Relaxed structures: K3NaSe2O8

In K3NaSe2O8, one Se atom in 6 was replaced by V, Nb or Te. All runs used one cell of 42 atoms, in which the atoms and the lattice relaxed.

K3NaSe2O8 (P-3m1), relaxed in r2SCAN+D3(BJ)-ATM:
{"group": "P-3m1", "cell": {"a": 5.803, "c": 7.438}, "sites": [["K", "1b", 0, 0, 0.5], ["K", "2d", "1/3", "2/3", 0.1606], ["Na", "1a", 0, 0, 0], ["O", "2d", "1/3", "2/3", 0.5021], ["O", "6i", 0.1802, 0.3604, 0.8015], ["Se", "2d", "1/3", "2/3", 0.7208]]}

V substituting for Se in K3NaSe2O8 (P-3m1), 1 in 6, spin-polarized, relaxed in r2SCAN:
{"group": "R3", "cell": {"a": 10.133, "c": 22.516}, "sites": [["K", "3a", 0, 0, 0.0543], ["K", "3a", 0, 0, 0.3844], ["K", "3a", 0, 0, 0.7222], ["K", "9b", 0.0011, 0.3334, 0.5005], ["K", "9b", 0.0032, 0.6672, 0.2788], ["Na", "9b", 0.0007, 0.336, 0.6668], ["O", "3a", 0, 0, 0.1675], ["O", "3a", 0, 0, 0.4993], ["O", "3a", 0, 0, 0.8353], ["O", "9b", 0, 0.5145, 0.7323], ["O", "9b", 0.0001, 0.5145, 0.4011], ["O", "9b", 0.0008, 0.1577, 0.6022], ["O", "9b", 0.0014, 0.6737, 0.4982], ["O", "9b", 0.0016, 0.1529, 0.9341], ["O", "9b", 0.1522, 0.8188, 0.3983], ["O", "9b", 0.1534, 0.0026, 0.2664], ["Se", "3a", 0, 0, 0.2398], ["Se", "3a", 0, 0, 0.9077], ["Se", "9b", 0.0003, 0.6682, 0.4259], ["V", "3a", 0, 0, 0.5755]]}

V substituting for Se in K3NaSe2O8 (P-3m1), 1 in 6, spin-polarized, relaxed in PBEsol:
{"group": "R3", "cell": {"a": 10.156, "c": 22.559}, "sites": [["K", "3a", 0, 0, 0.0549], ["K", "3a", 0, 0, 0.3853], ["K", "3a", 0, 0, 0.7226], ["K", "9b", 0.0014, 0.3294, 0.5007], ["K", "9b", 0.0044, 0.668, 0.2782], ["Na", "9b", 0.0012, 0.3357, 0.6665], ["O", "3a", 0, 0, 0.167], ["O", "3a", 0, 0, 0.4998], ["O", "3a", 0, 0, 0.8348], ["O", "9b", 0.0001, 0.513, 0.4027], ["O", "9b", 0.0011, 0.5148, 0.7317], ["O", "9b", 0.0012, 0.6781, 0.4985], ["O", "9b", 0.0016, 0.1579, 0.6023], ["O", "9b", 0.1525, 0.8184, 0.3977], ["O", "9b", 0.1528, 0, 0.9338], ["O", "9b", 0.1541, 0.0026, 0.2662], ["Se", "3a", 0, 0, 0.2396], ["Se", "3a", 0, 0, 0.9074], ["Se", "9b", 0.0001, 0.6683, 0.426], ["V", "3a", 0, 0, 0.5757]]}

V substituting for Se in K3NaSe2O8 (P-3m1), 1 in 6, spin-polarized, relaxed in r2SCAN+D3(BJ)-ATM:
{"group": "R3", "cell": {"a": 10.068, "c": 22.396}, "sites": [["K", "3a", 0, 0, 0.0536], ["K", "3a", 0, 0, 0.3837], ["K", "3a", 0, 0, 0.7213], ["K", "9b", 0.0012, 0.3338, 0.5004], ["K", "9b", 0.003, 0.6672, 0.2796], ["Na", "9b", 0.0007, 0.3362, 0.6668], ["O", "3a", 0, 0, 0.1668], ["O", "3a", 0, 0, 0.4984], ["O", "3a", 0, 0, 0.8346], ["O", "9b", 0, 0.5138, 0.7327], ["O", "9b", 0.0002, 0.5137, 0.4011], ["O", "9b", 0.0008, 0.1583, 0.602], ["O", "9b", 0.0016, 0.6729, 0.499], ["O", "9b", 0.002, 0.1539, 0.9339], ["O", "9b", 0.153, 0.8196, 0.3986], ["O", "9b", 0.1542, 0.0027, 0.2663], ["Se", "3a", 0, 0, 0.2395], ["Se", "3a", 0, 0, 0.9072], ["Se", "9b", 0.0004, 0.668, 0.4263], ["V", "3a", 0, 0, 0.5749]]}

Nb substituting for Se in K3NaSe2O8 (P-3m1), 1 in 6, spin-polarized, relaxed in r2SCAN:
{"group": "R3", "cell": {"a": 10.187, "c": 22.632}, "sites": [["K", "3a", 0, 0, 0.0549], ["K", "3a", 0, 0, 0.3785], ["K", "3a", 0, 0, 0.7242], ["K", "9b", 0.0004, 0.6682, 0.2795], ["K", "9b", 0.0019, 0.3313, 0.834], ["Na", "9b", 0.0016, 0.3315, 0.0009], ["Nb", "3a", 0, 0, 0.5719], ["O", "3a", 0, 0, 0.1669], ["O", "3a", 0, 0, 0.489], ["O", "3a", 0, 0, 0.837], ["O", "9b", 0.0001, 0.516, 0.4055], ["O", "9b", 0.0003, 0.5154, 0.7312], ["O", "9b", 0.0004, 0.6858, 0.4985], ["O", "9b", 0.0036, 0.1689, 0.6021], ["O", "9b", 0.0058, 0.1541, 0.9352], ["O", "9b", 0.1517, 0.818, 0.3977], ["O", "9b", 0.1544, 0.0065, 0.2654], ["Se", "3a", 0, 0, 0.2389], ["Se", "3a", 0, 0, 0.909], ["Se", "9b", 0.0001, 0.6715, 0.4265]]}

Nb substituting for Se in K3NaSe2O8 (P-3m1), 1 in 6, spin-polarized, relaxed in PBEsol:
{"group": "R3", "cell": {"a": 10.215, "c": 22.655}, "sites": [["K", "3a", 0, 0, 0.0579], ["K", "3a", 0, 0, 0.3889], ["K", "3a", 0, 0, 0.713], ["K", "9b", 0.0005, 0.6688, 0.6121], ["K", "9b", 0.0007, 0.3362, 0.5009], ["Na", "9b", 0.0004, 0.3311, 0.334], ["Nb", "3a", 0, 0, 0.9051], ["O", "3a", 0, 0, 0.1697], ["O", "3a", 0, 0, 0.5], ["O", "3a", 0, 0, 0.8228], ["O", "9b", 0.0001, 0.6897, 0.8321], ["O", "9b", 0.002, 0.5164, 0.0638], ["O", "9b", 0.006, 0.1699, 0.9352], ["O", "9b", 0.0073, 0.1554, 0.2683], ["O", "9b", 0.1519, 0.8167, 0.7303], ["O", "9b", 0.1526, 0.8192, 0.074], ["O", "9b", 0.1552, 0.007, 0.5988], ["Se", "3a", 0, 0, 0.242], ["Se", "3a", 0, 0, 0.5722], ["Se", "9b", 0.0047, 0.6669, 0.4266]]}

Nb substituting for Se in K3NaSe2O8 (P-3m1), 1 in 6, spin-polarized, relaxed in r2SCAN+D3(BJ)-ATM:
{"group": "R3", "cell": {"a": 10.118, "c": 22.51}, "sites": [["K", "3a", 0, 0, 0.0541], ["K", "3a", 0, 0, 0.3778], ["K", "3a", 0, 0, 0.7232], ["K", "9b", 0.0006, 0.668, 0.2803], ["K", "9b", 0.0022, 0.3381, 0.5006], ["Na", "9b", 0.0017, 0.3314, 0.001], ["Nb", "3a", 0, 0, 0.5714], ["O", "3a", 0, 0, 0.1662], ["O", "3a", 0, 0, 0.488], ["O", "3a", 0, 0, 0.8361], ["O", "9b", 0, 0.5153, 0.4051], ["O", "9b", 0, 0.5143, 0.7318], ["O", "9b", 0.001, 0.6847, 0.4993], ["O", "9b", 0.003, 0.1693, 0.6021], ["O", "9b", 0.0057, 0.1549, 0.935], ["O", "9b", 0.1526, 0.819, 0.398], ["O", "9b", 0.1554, 0.0067, 0.2652], ["Se", "3a", 0, 0, 0.2384], ["Se", "3a", 0, 0, 0.9085], ["Se", "9b", 0.0002, 0.6714, 0.427]]}

Te substituting for Se in K3NaSe2O8 (P-3m1), 1 in 6, relaxed in r2SCAN:
{"group": "R3", "cell": {"a": 10.178, "c": 22.545}, "sites": [["K", "3a", 0, 0, 0.0549], ["K", "3a", 0, 0, 0.3816], ["K", "3a", 0, 0, 0.7234], ["K", "9b", 0.0009, 0.3384, 0.4999], ["K", "9b", 0.004, 0.6702, 0.9465], ["Na", "9b", 0.0009, 0.3354, 0.6678], ["O", "3a", 0, 0, 0.1678], ["O", "3a", 0, 0, 0.4905], ["O", "3a", 0, 0, 0.8365], ["O", "9b", 0.0002, 0.5156, 0.4023], ["O", "9b", 0.0002, 0.6748, 0.4988], ["O", "9b", 0.0002, 0.5154, 0.7321], ["O", "9b", 0.0019, 0.1665, 0.6008], ["O", "9b", 0.0035, 0.1532, 0.9352], ["O", "9b", 0.152, 0.818, 0.3988], ["O", "9b", 0.1533, 0.0039, 0.2666], ["Se", "3a", 0, 0, 0.2399], ["Se", "3a", 0, 0, 0.9088], ["Se", "9b", 0.0002, 0.6691, 0.4266], ["Te", "3a", 0, 0, 0.5702]]}

Te substituting for Se in K3NaSe2O8 (P-3m1), 1 in 6, relaxed in PBEsol:
{"group": "R3", "cell": {"a": 10.209, "c": 22.589}, "sites": [["K", "3a", 0, 0, 0.0576], ["K", "3a", 0, 0, 0.3889], ["K", "3a", 0, 0, 0.7151], ["K", "9b", 0.0009, 0.3371, 0.8333], ["K", "9b", 0.0047, 0.6707, 0.2792], ["Na", "9b", 0.0004, 0.332, 0.3345], ["O", "3a", 0, 0, 0.1696], ["O", "3a", 0, 0, 0.5008], ["O", "3a", 0, 0, 0.8232], ["O", "9b", 0.0002, 0.5142, 0.7368], ["O", "9b", 0.0009, 0.5158, 0.065], ["O", "9b", 0.0036, 0.1679, 0.9336], ["O", "9b", 0.0044, 0.1542, 0.2685], ["O", "9b", 0.0105, 0.6668, 0.4992], ["O", "9b", 0.1527, 0.8176, 0.7319], ["O", "9b", 0.1542, 0.0046, 0.5999], ["Se", "3a", 0, 0, 0.2421], ["Se", "3a", 0, 0, 0.5732], ["Se", "9b", 0.0002, 0.669, 0.7601], ["Te", "3a", 0, 0, 0.9031]]}

Te substituting for Se in K3NaSe2O8 (P-3m1), 1 in 6, relaxed in r2SCAN+D3(BJ)-ATM:
{"group": "R3", "cell": {"a": 10.111, "c": 22.424}, "sites": [["K", "3a", 0, 0, 0.0558], ["K", "3a", 0, 0, 0.3875], ["K", "3a", 0, 0, 0.7141], ["K", "9b", 0.0012, 0.3389, 0.8332], ["K", "9b", 0.0036, 0.6699, 0.2806], ["Na", "9b", 0.001, 0.3356, 0.0012], ["O", "3a", 0, 0, 0.169], ["O", "3a", 0, 0, 0.5003], ["O", "3a", 0, 0, 0.823], ["O", "9b", 0.0001, 0.5145, 0.0659], ["O", "9b", 0.0002, 0.515, 0.7357], ["O", "9b", 0.0006, 0.6748, 0.833], ["O", "9b", 0.0018, 0.1671, 0.934], ["O", "9b", 0.0034, 0.1539, 0.2683], ["O", "9b", 0.1527, 0.819, 0.7323], ["O", "9b", 0.1541, 0.0038, 0.5997], ["Se", "3a", 0, 0, 0.2417], ["Se", "3a", 0, 0, 0.5728], ["Se", "9b", 0.0003, 0.6692, 0.7603], ["Te", "3a", 0, 0, 0.9031]]}
